Relaxed structures: HfNbTi2O8

In HfNbTi2O8, every Nb atom was replaced by Mo or Ta. Each began in the structure of HfNbTi2O8, and the atoms and the lattice relaxed within its symmetry.

HfMoTi2O8 (Pmmm), spin-polarized, unstable to distortion according to a learned potential, relaxed in PBEsol (VASP):
{"group": "Pmmm", "cell": {"a": 3.078, "b": 6.56, "c": 6.611}, "sites": [["Hf", "1h", 0.5, 0.5, 0.5], ["Mo", "1e", 0, 0.5, 0], ["O", "2m", 0, 0.1942, 0], ["O", "2n", 0, 0.2963, 0.5], ["O", "2s", 0.5, 0, 0.3054], ["O", "2t", 0.5, 0.5, 0.1893], ["Ti", "1b", 0.5, 0, 0], ["Ti", "1c", 0, 0, 0.5]]}

HfTaTi2O8 (Pmmm), spin-polarized, unstable to distortion according to a learned potential, relaxed in r2SCAN (VASP):
{"group": "Pmmm", "cell": {"a": 3.076, "b": 6.627, "c": 6.704}, "sites": [["Hf", "1h", 0.5, 0.5, 0.5], ["O", "2m", 0, 0.2026, 0], ["O", "2n", 0, 0.2982, 0.5], ["O", "2s", 0.5, 0, 0.3034], ["O", "2t", 0.5, 0.5, 0.1932], ["Ta", "1e", 0, 0.5, 0], ["Ti", "1b", 0.5, 0, 0], ["Ti", "1c", 0, 0, 0.5]]}

HfTaTi2O8 (Pmmm), spin-polarized, unstable to distortion according to a learned potential, relaxed in PBEsol (VASP):
{"group": "Pmmm", "cell": {"a": 3.056, "b": 6.615, "c": 6.699}, "sites": [["Hf", "1h", 0.5, 0.5, 0.5], ["O", "2m", 0, 0.2003, 0], ["O", "2n", 0, 0.2974, 0.5], ["O", "2s", 0.5, 0, 0.3034], ["O", "2t", 0.5, 0.5, 0.1937], ["Ta", "1e", 0, 0.5, 0], ["Ti", "1b", 0.5, 0, 0], ["Ti", "1c", 0, 0, 0.5]]}
